Relaxed structures: Au2CuSn

In Au2CuSn, every Au atom was replaced by Pd, Ag or In. Each began in the structure of Au2CuSn, and the atoms and the lattice relaxed within its symmetry.

Au2CuSn (P-6m2), unstable to distortion according to a learned potential, relaxed in r2SCAN (VASP):
{"group": "P-6m2", "cell": {"a": 3.822, "c": 6.274}, "sites": [["Au", "2i", "2/3", "1/3", 0.2238], ["Cu", "1a", 0, 0, 0], ["Sn", "1d", "1/3", "2/3", 0.5]]}

Au2CuSn (P-6m2), unstable to distortion according to a learned potential, relaxed in rev-vdW-DF2 (VASP):
{"group": "P-6m2", "cell": {"a": 3.812, "c": 6.357}, "sites": [["Au", "2i", "2/3", "1/3", 0.2228], ["Cu", "1a", 0, 0, 0], ["Sn", "1d", "1/3", "2/3", 0.5]]}

Au2CuSn (P-6m2), unstable to distortion according to a learned potential, relaxed in PBE (CP2K):
{"group": "P-6m2", "cell": {"a": 3.891, "c": 6.332}, "sites": [["Au", "2i", "2/3", "1/3", 0.2222], ["Cu", "1a", 0, 0, 0], ["Sn", "1d", "1/3", "2/3", 0.5]]}

Pd2CuSn (P-6m2), unstable to distortion according to a learned potential, relaxed in rev-vdW-DF2 (VASP):
{"group": "P-6m2", "cell": {"a": 3.881, "c": 5.559}, "sites": [["Cu", "1a", 0, 0, 0], ["Pd", "2i", "2/3", "1/3", 0.2408], ["Sn", "1d", "1/3", "2/3", 0.5]]}

Pd2CuSn (P-6m2), unstable to distortion according to a learned potential, relaxed in PBE (CP2K):
{"group": "P-6m2", "cell": {"a": 3.945, "c": 5.609}, "sites": [["Cu", "1a", 0, 0, 0], ["Pd", "2i", "2/3", "1/3", 0.2401], ["Sn", "1d", "1/3", "2/3", 0.5]]}

Pd2CuSn (P-6m2), held on the lattice of Au2CuSn, relaxed in r2SCAN (VASP):
{"group": "P-6m2", "cell": {"a": 3.821, "c": 6.277}, "sites": [["Cu", "1a", 0, 0, 0], ["Pd", "2i", "2/3", "1/3", 0.2415], ["Sn", "1d", "1/3", "2/3", 0.5]]}

Pd2CuSn (P-6m2), held on the lattice of Au2CuSn, relaxed in PBEsol (GPAW):
{"group": "P-6m2", "cell": {"a": 3.795, "c": 6.244}, "sites": [["Cu", "1a", 0, 0, 0], ["Pd", "2i", "2/3", "1/3", 0.2407], ["Sn", "1d", "1/3", "2/3", 0.5]]}

Pd2CuSn (P-6m2), held on the lattice of Au2CuSn, relaxed in rev-vdW-DF2 (VASP):
{"group": "P-6m2", "cell": {"a": 3.812, "c": 6.358}, "sites": [["Cu", "1a", 0, 0, 0], ["Pd", "2i", "2/3", "1/3", 0.24], ["Sn", "1d", "1/3", "2/3", 0.5]]}

Pd2CuSn (P-6m2), held on the lattice of Au2CuSn, relaxed in PBE (CP2K):
{"group": "P-6m2", "cell": {"a": 3.89, "c": 6.334}, "sites": [["Cu", "1a", 0, 0, 0], ["Pd", "2i", "2/3", "1/3", 0.2369], ["Sn", "1d", "1/3", "2/3", 0.5]]}
